Relaxed structures: Ga4PAs2Sb

In Ga4PAs2Sb, one As atom in 8 (site 1 of 2) was replaced by Si, Ge or Se. All runs used one cell of 32 atoms, in which the atoms and the lattice relaxed.

Ga4PAs2Sb (Pm), relaxed in r2SCAN (our DFT code):
{"group": "Pm", "cell": {"a": 7.02, "b": 4.05, "c": 7.026, "beta": 109.42}, "sites": [["As", "1a", 0.375, 0, 0.1254], ["As", "1b", 0.3743, 0.5, 0.6258], ["Ga", "1a", 0.0067, 0, 0.9823], ["Ga", "1a", 0.5061, 0, 0.5041], ["Ga", "1b", 0.487, 0.5, 0.9952], ["Ga", "1b", 0, 0.5, 0.517], ["P", "1a", 0.8754, 0, 0.625], ["Sb", "1b", 0.8756, 0.5, 0.1252]]}

Ga4PAs2Sb (Pm), relaxed in BEEF-vdW (VASP):
{"group": "Pm", "cell": {"a": 7.163, "b": 4.118, "c": 7.167, "beta": 109.46}, "sites": [["As", "1a", 0.3749, 0, 0.1255], ["As", "1b", 0.3741, 0.5, 0.6256], ["Ga", "1a", 0.007, 0, 0.9813], ["Ga", "1a", 0.5071, 0, 0.5048], ["Ga", "1b", 0.4868, 0.5, 0.9942], ["Ga", "1b", 0.9996, 0.5, 0.5175], ["P", "1a", 0.8756, 0, 0.6256], ["Sb", "1b", 0.8749, 0.5, 0.1256]]}

Ga4PAs2Sb (Pm), relaxed in HSE06 (our DFT code):
{"group": "Pm", "cell": {"a": 7.039, "b": 4.06, "c": 7.045, "beta": 109.52}, "sites": [["As", "1a", 0.375, 0, 0.1255], ["As", "1b", 0.3744, 0.5, 0.6257], ["Ga", "1a", 0.0064, 0, 0.9824], ["Ga", "1a", 0.5062, 0, 0.5042], ["Ga", "1b", 0, 0.5, 0.5169], ["Ga", "1b", 0.487, 0.5, 0.9953], ["P", "1a", 0.8753, 0, 0.6248], ["Sb", "1b", 0.8756, 0.5, 0.1251]]}

Si substituting for As (site 1 of 2) in Ga4PAs2Sb (Pm), 1 in 8, relaxed in r2SCAN (our DFT code):
32
Lattice="4.6579 0 6.6668 -6.9886 8.0524 0.0008 -6.9886 -8.0524 0.0008" pbc="T T T"
As -4.645 -4.034 0.847
Sb -8.174 -2.026 0.84
Sb -1.16 -1.988 0.848
Sb -8.174 2.026 0.84
Sb -1.16 1.988 0.848
As -4.645 4.034 0.847
Si -11.643 0 0.859
As -4.663 0 0.852
Ga -11.612 0 3.282
Ga -4.634 -4.035 3.365
Ga -8.189 -1.998 3.448
Ga -4.635 0 3.372
Ga -8.189 1.998 3.448
Ga -4.634 4.035 3.365
Ga -1.194 -2.018 3.456
Ga -1.194 2.018 3.456
P -2.327 -4.033 4.169
As -5.825 -2.022 4.18
As 1.166 -1.999 4.188
P -9.335 0 4.175
P -2.328 0 4.171
As -5.825 2.022 4.18
As 1.166 1.999 4.188
P -2.327 4.033 4.169
Ga -2.23 -4.037 6.534
Ga -9.141 0 6.524
Ga -2.25 0 6.538
Ga -2.23 4.037 6.534
Ga -5.956 -1.957 6.629
Ga 1.074 -2.016 6.624
Ga -5.956 1.957 6.629
Ga 1.074 2.016 6.624

Si substituting for As (site 1 of 2) in Ga4PAs2Sb (Pm), 1 in 8, relaxed in PBEsol (our DFT code):
32
Lattice="4.6463 0 6.6576 -6.967 8.028 -0.0022 -6.967 -8.028 -0.0022" pbc="T T T"
As -4.628 -4.024 0.847
Sb -8.152 -2.022 0.836
Sb -1.156 -1.978 0.849
Sb -8.152 2.022 0.836
Sb -1.156 1.978 0.849
As -4.628 4.024 0.847
Si -11.605 0 0.858
As -4.649 0 0.853
Ga -11.572 0 3.275
Ga -4.615 -4.025 3.357
Ga -8.164 -1.991 3.439
Ga -4.617 0 3.364
Ga -8.164 1.991 3.439
Ga -4.615 4.025 3.357
Ga -1.19 -2.012 3.452
Ga -1.19 2.012 3.452
P -2.319 -4.021 4.159
As -5.805 -2.017 4.168
As 1.165 -1.991 4.181
P -9.306 0 4.162
P -2.32 0 4.163
As -5.805 2.017 4.168
As 1.165 1.991 4.181
P -2.319 4.021 4.159
Ga -2.219 -4.026 6.52
Ga -9.104 0 6.504
Ga -2.242 0 6.524
Ga -2.219 4.026 6.52
Ga 1.073 -2.01 6.613
Ga -5.937 -1.95 6.611
Ga -5.937 1.95 6.611
Ga 1.073 2.01 6.613

Si substituting for As (site 1 of 2) in Ga4PAs2Sb (Pm), 1 in 8, relaxed in BEEF-vdW (VASP):
32
Lattice="4.742 0 6.7791 -7.1172 8.1955 0.0024 -7.1172 -8.1955 0.0024" pbc="T T T"
As -4.726 -4.107 0.862
Sb -8.323 -2.062 0.853
Sb -1.176 -2.02 0.861
Si -11.858 0 0.871
As -4.747 0 0.868
Sb -1.176 2.02 0.861
Sb -8.323 2.062 0.853
As -4.726 4.107 0.862
Ga -11.824 0 3.33
Ga -4.72 -4.108 3.43
Ga -4.721 0 3.436
Ga -4.72 4.108 3.43
Ga -1.226 -2.055 3.517
Ga -8.348 -2.031 3.508
Ga -8.348 2.031 3.508
Ga -1.226 2.055 3.517
P -2.373 -4.107 4.241
P -9.51 0 4.246
P -2.373 0 4.243
P -2.373 4.107 4.241
As -5.937 -2.058 4.256
As 1.183 -2.031 4.256
As 1.183 2.031 4.256
As -5.937 2.058 4.256
Ga -2.272 -4.109 6.643
Ga -9.301 0 6.631
Ga -2.292 0 6.644
Ga -2.272 4.109 6.643
Ga 1.101 -2.051 6.737
Ga -6.067 -1.983 6.75
Ga -6.067 1.983 6.75
Ga 1.101 2.051 6.737

Si substituting for As (site 1 of 2) in Ga4PAs2Sb (Pm), 1 in 8, relaxed in HSE06 (our DFT code):
32
Lattice="4.6657 0 6.6735 -7.0112 8.0759 0.0083 -7.0112 -8.0759 0.0083" pbc="T T T"
As -4.661 -4.046 0.855
Sb -8.201 -2.031 0.85
Sb -1.165 -1.995 0.851
Si -11.679 0 0.876
As -4.679 0 0.86
Sb -8.201 2.031 0.85
Sb -1.165 1.995 0.851
As -4.661 4.046 0.855
Ga -11.654 0 3.305
Ga -4.651 -4.048 3.376
Ga -4.652 0 3.382
Ga -4.651 4.048 3.376
Ga -8.218 -2.004 3.462
Ga -1.201 -2.024 3.462
Ga -8.218 2.004 3.462
Ga -1.201 2.024 3.462
P -2.339 -4.045 4.177
As -5.847 -2.028 4.191
As 1.165 -2.006 4.195
P -9.367 0 4.19
P -2.339 0 4.18
As -5.847 2.028 4.191
As 1.165 2.006 4.195
P -2.339 4.045 4.177
Ga -2.247 -4.049 6.548
Ga -9.182 0 6.544
Ga -2.247 4.049 6.548
Ga -5.983 -1.965 6.646
Ga 1.069 -2.021 6.637
Ga -2.266 0 6.553
Ga -5.983 1.965 6.646
Ga 1.069 2.021 6.637

Ge substituting for As (site 1 of 2) in Ga4PAs2Sb (Pm), 1 in 8, relaxed in r2SCAN (our DFT code):
32
Lattice="4.6636 0 6.6755 -6.9959 8.0607 -0.0002 -6.9959 -8.0607 -0.0002" pbc="T T T"
As -4.652 -4.038 0.847
Sb -8.179 -2.03 0.839
Sb -8.179 2.03 0.839
As -4.652 4.038 0.847
Sb -1.165 -1.994 0.851
Ge -11.652 0 0.865
As -4.67 0 0.852
Sb -1.165 1.994 0.851
Ga -11.624 0 3.315
Ga -4.637 -4.043 3.366
Ga -8.198 -2.002 3.45
Ga -4.638 0 3.372
Ga -8.198 2.002 3.45
Ga -4.637 4.043 3.366
Ga -1.194 -2.019 3.461
Ga -1.194 2.019 3.461
P -2.329 -4.037 4.174
As -5.829 -2.027 4.174
As 1.165 -2.005 4.201
P -9.341 0 4.177
P -2.33 0 4.177
As -5.829 2.027 4.174
As 1.165 2.005 4.201
P -2.329 4.037 4.174
Ga -2.231 -4.043 6.542
Ga -9.174 0 6.524
Ga -2.252 0 6.545
Ga -2.231 4.043 6.542
Ga -5.947 -1.982 6.622
Ga 1.073 -2.018 6.638
Ga -5.947 1.982 6.622
Ga 1.073 2.018 6.638

Ge substituting for As (site 1 of 2) in Ga4PAs2Sb (Pm), 1 in 8, relaxed in PBEsol (our DFT code):
32
Lattice="4.6522 0 6.6665 -6.9741 8.0383 -0.0035 -6.9741 -8.0383 -0.0035" pbc="T T T"
As -4.635 -4.028 0.847
Sb -8.155 -2.027 0.834
Sb -8.155 2.027 0.834
As -4.635 4.028 0.847
Sb -1.161 -1.985 0.852
Ge -11.614 0 0.864
As -4.655 0 0.853
Sb -1.161 1.985 0.852
Ga -11.585 0 3.308
Ga -4.618 -4.033 3.358
Ga -8.173 -1.997 3.439
Ga -4.619 0 3.364
Ga -8.173 1.997 3.439
Ga -4.618 4.033 3.358
Ga -1.191 -2.013 3.457
Ga -1.191 2.013 3.457
P -2.32 -4.026 4.164
As -5.809 -2.022 4.161
As 1.164 -1.998 4.195
P -9.313 0 4.163
P -2.321 0 4.168
As -5.809 2.022 4.161
As 1.164 1.998 4.195
P -2.32 4.026 4.164
Ga -2.219 -4.034 6.527
Ga -9.138 0 6.504
Ga -2.243 0 6.532
Ga -2.219 4.034 6.527
Ga -5.927 -1.977 6.603
Ga 1.072 -2.013 6.629
Ga -5.927 1.977 6.603
Ga 1.072 2.013 6.629

Ge substituting for As (site 1 of 2) in Ga4PAs2Sb (Pm), 1 in 8, relaxed in BEEF-vdW (VASP):
32
Lattice="4.7547 0 6.7886 -7.1386 8.2246 0.0041 -7.1386 -8.2246 0.0041" pbc="T T T"
As -4.744 -4.118 0.862
Sb -8.342 -2.072 0.854
Sb -1.188 -2.035 0.864
Ge -11.889 0 0.877
As -4.763 0 0.869
Sb -1.188 2.035 0.864
Sb -8.342 2.072 0.854
As -4.744 4.118 0.862
Ga -4.729 -4.127 3.434
Ga -11.863 0 3.382
Ga -4.731 0 3.443
Ga -4.729 4.127 3.434
Ga -1.23 -2.062 3.529
Ga -8.374 -2.043 3.518
Ga -8.374 2.043 3.518
Ga -1.23 2.062 3.529
P -2.379 -4.121 4.249
As -5.952 -2.069 4.248
P -9.535 0 4.25
As -5.952 2.069 4.248
P -2.379 4.121 4.249
As 1.184 -2.044 4.269
P -2.379 0 4.251
As 1.184 2.044 4.269
Ga -9.373 0 6.638
Ga -2.278 -4.126 6.655
Ga -6.07 -2.024 6.742
Ga -2.302 0 6.658
Ga -6.07 2.024 6.742
Ga -2.278 4.126 6.655
Ga 1.094 -2.057 6.754
Ga 1.094 2.057 6.754

Ge substituting for As (site 1 of 2) in Ga4PAs2Sb (Pm), 1 in 8, relaxed in HSE06 (our DFT code):
32
Lattice="4.6734 0 6.6809 -7.0182 8.0915 0.0052 -7.0182 -8.0915 0.0052" pbc="T T T"
Sb -8.204 -2.036 0.844
Sb -8.204 2.036 0.844
As -4.668 -4.052 0.853
Sb -1.169 -2.003 0.851
Ge -11.688 0 0.877
As -4.685 0 0.858
Sb -1.169 2.003 0.851
As -4.668 4.052 0.853
Ga -11.664 0 3.334
Ga -4.653 -4.059 3.374
Ga -4.653 0 3.381
Ga -4.653 4.059 3.374
Ga -8.226 -2.01 3.459
Ga -1.2 -2.026 3.466
Ga -8.226 2.01 3.459
Ga -1.2 2.026 3.466
P -2.339 -4.052 4.179
As -5.849 -2.035 4.182
As 1.166 -2.014 4.207
P -9.372 0 4.186
P -2.339 0 4.182
As -5.849 2.035 4.182
As 1.166 2.014 4.207
P -2.339 4.052 4.179
Ga -9.216 0 6.539
Ga -2.246 -4.059 6.554
Ga -5.971 -1.995 6.635
Ga 1.07 -2.025 6.65
Ga -2.266 0 6.558
Ga -5.971 1.995 6.635
Ga 1.07 2.025 6.65
Ga -2.246 4.059 6.554

Se substituting for As (site 1 of 2) in Ga4PAs2Sb (Pm), 1 in 8, relaxed in r2SCAN (our DFT code):
32
Lattice="4.7207 0 6.6396 -7.0624 8.1555 -0.0136 -7.0624 -8.1555 -0.0136" pbc="T T T"
Sb -8.229 -6.099 0.827
As -4.726 -4.057 0.823
Sb -8.238 -2.024 0.829
Se -11.769 0 0.8
As -4.71 0 0.817
Sb -8.238 2.024 0.829
As -4.726 4.057 0.823
Sb -8.229 6.099 0.827
Ga -4.649 -4.072 3.344
Ga -4.651 0 3.336
Ga -4.649 4.072 3.344
Ga -8.282 -2.063 3.439
Ga -8.282 2.063 3.439
Ga -1.214 -2.027 3.454
Ga 2.407 0 3.486
Ga -1.214 2.027 3.454
As -5.881 -6.102 4.123
P -2.346 -4.063 4.131
As -5.887 -2.033 4.105
P -9.383 0 4.105
P -2.348 0 4.132
As -5.887 2.033 4.105
P -2.346 4.063 4.131
As -5.881 6.102 4.123
Ga -2.267 -4.062 6.498
Ga -5.92 -2.13 6.54
Ga -9.399 0 6.465
Ga -2.252 0 6.499
Ga -5.92 2.13 6.54
Ga -2.267 4.062 6.498
Ga 1.117 -2.028 6.593
Ga 1.117 2.028 6.593

Se substituting for As (site 1 of 2) in Ga4PAs2Sb (Pm), 1 in 8, relaxed in PBEsol (our DFT code):
32
Lattice="4.7114 0 6.6271 -7.0417 8.1356 -0.0184 -7.0417 -8.1356 -0.0184" pbc="T T T"
Sb -8.203 -6.082 0.821
As -4.713 -4.044 0.822
Sb -8.215 -2.017 0.823
Se -11.734 0 0.797
As -4.694 0 0.814
Sb -8.215 2.017 0.823
As -4.713 4.044 0.822
Sb -8.203 6.082 0.821
Ga -4.631 -4.059 3.335
Ga -4.633 0 3.325
Ga -4.631 4.059 3.335
Ga -8.257 -2.058 3.426
Ga -1.209 -2.022 3.446
Ga -1.209 2.022 3.446
Ga -8.257 2.058 3.426
Ga 2.405 0 3.474
As -5.861 -6.085 4.106
P -2.337 -4.052 4.116
As -5.868 -2.026 4.091
P -9.35 0 4.085
P -2.338 0 4.117
As -5.868 2.026 4.091
P -2.337 4.052 4.116
As -5.861 6.085 4.106
Ga -9.363 0 6.443
Ga -2.256 -4.049 6.478
Ga -5.903 -2.12 6.525
Ga -2.238 0 6.479
Ga -5.903 2.12 6.525
Ga -2.256 4.049 6.478
Ga 1.121 -2.022 6.576
Ga 1.121 2.022 6.576

Se substituting for As (site 1 of 2) in Ga4PAs2Sb (Pm), 1 in 8, relaxed in BEEF-vdW (VASP):
32
Lattice="4.8101 0 6.7763 -7.1897 8.3034 -0.0185 -7.1897 -8.3034 -0.0185" pbc="T T T"
Sb -8.375 -6.206 0.838
As -4.817 -4.127 0.838
Sb -8.388 -2.058 0.838
Se -11.984 0 0.808
As -4.794 0 0.835
Sb -8.388 2.058 0.838
As -4.817 4.127 0.838
Sb -8.375 6.206 0.838
Ga -4.724 -4.144 3.412
Ga -4.724 0 3.409
Ga -4.724 4.144 3.412
Ga -8.434 -2.101 3.497
Ga -1.234 -2.063 3.519
Ga -8.434 2.101 3.497
Ga -1.234 2.063 3.519
Ga 2.458 0 3.567
As -5.985 -6.21 4.205
P -2.384 -4.135 4.214
As -5.993 -2.07 4.182
P -9.547 0 4.185
P -2.383 0 4.218
As -5.993 2.07 4.182
P -2.384 4.135 4.214
As -5.985 6.21 4.205
Ga -2.31 -4.13 6.62
Ga -9.568 0 6.586
Ga -2.287 0 6.625
Ga -2.31 4.13 6.62
Ga -6.022 -2.173 6.664
Ga 1.146 -2.064 6.727
Ga 1.146 2.064 6.727
Ga -6.022 2.173 6.664

Se substituting for As (site 1 of 2) in Ga4PAs2Sb (Pm), 1 in 8, relaxed in HSE06 (our DFT code):
32
Lattice="4.7194 0 6.7047 -7.0528 8.1463 -0.0192 -7.0528 -8.1463 -0.0192" pbc="T T T"
Sb -8.218 -6.1 0.827
As -4.723 -4.061 0.836
Sb -8.232 -2.023 0.828
Se -11.755 0 0.795
As -4.706 0 0.827
Sb -8.232 2.023 0.828
As -4.723 4.061 0.836
Sb -8.218 6.1 0.827
Ga -4.647 -4.076 3.364
Ga -8.264 -2.058 3.448
Ga -4.646 0 3.353
Ga -8.264 2.058 3.448
Ga -4.647 4.076 3.364
Ga -1.199 -2.026 3.469
Ga 2.42 0 3.489
Ga -1.199 2.026 3.469
P -2.338 -4.06 4.178
As -5.876 -2.034 4.15
As 1.184 -2.045 4.198
P -9.363 0 4.15
P -2.336 0 4.178
As -5.876 2.034 4.15
As 1.184 2.045 4.198
P -2.338 4.06 4.178
Ga -9.359 0 6.505
Ga -2.259 -4.061 6.556
Ga -5.917 -2.12 6.593
Ga -2.242 0 6.556
Ga -5.917 2.12 6.593
Ga -2.259 4.061 6.556
Ga 1.114 -2.03 6.66
Ga 1.114 2.03 6.66
